Computed properties of Ni3Sn3In (Cm)

Ni3Sn3In was built from Ni3Sn3Sb (Cm; itself made from Ni3Sn4 by substitution) by replacing Sb by In.

How was it computed?
VASP relaxed the cell in PBE, with PBE PAW potentials (Ni, In_d, Sn_d), a 450 eV cutoff, Gaussian smearing of 0.1 eV. A copy was also relaxed with the machine-learned potential SevenNet-0.

Computing times, on virtual CPUs of a shared server
Method | k-points | One run
PBE (VASP) | 9×9×7 | 2.7 min on 6 CPUs
r2SCAN (VASP) | 9×9×7 | 5.8 min on 12 CPUs
SevenNet-0 | n/a | under 1 s on 1 CPU
One run is the wall time to compute the 7-atom cell from scratch, at fixed geometry with those k-points, plus any analysis of its bands, orbitals and charges, which differs between methods.

The density of states is a broadened average over interpolated bands, and can be 20% or more from the value at the Fermi level itself. The properties listed below are for a state with no moment on Ni.

Where are the atoms?
The crystal is monoclinic (Cm). Its primitive cell in extended XYZ format, in Å:
7
Lattice="1.5965 2.0592 -5.9889 1.5965 -2.0592 -5.9889 -5.2232 0 0.0223" pbc="T T T"
Ni -2.005 0 -11.934
Ni -1.063 0 -2.615
Ni -0.984 0 -9.368
Sn -2.259 0 -5.07
Sn -3.682 0 -2.01
Sn 1.65 0 -9.949
In 0.223 0 -6.876

What does the calculation predict?
Method | Formation energy (eV/atom) | Volume per atom (Å³) | Bulk modulus (GPa) | Density of states at E_F (states/eV per atom)
PBE | −0.198 | 18.38 | n/a | 0.50
SevenNet-0 | −0.231 | 18.28 | 99 | n/a

It has no band gap in PBE. Local-orbital vdW-DF2 in the program SIESTA disagrees on the volume per atom, giving 21.01 Å³.

What is known of its stability?
At 0 K, SevenNet-0 finds no imaginary vibration in a supercell of 56 atoms.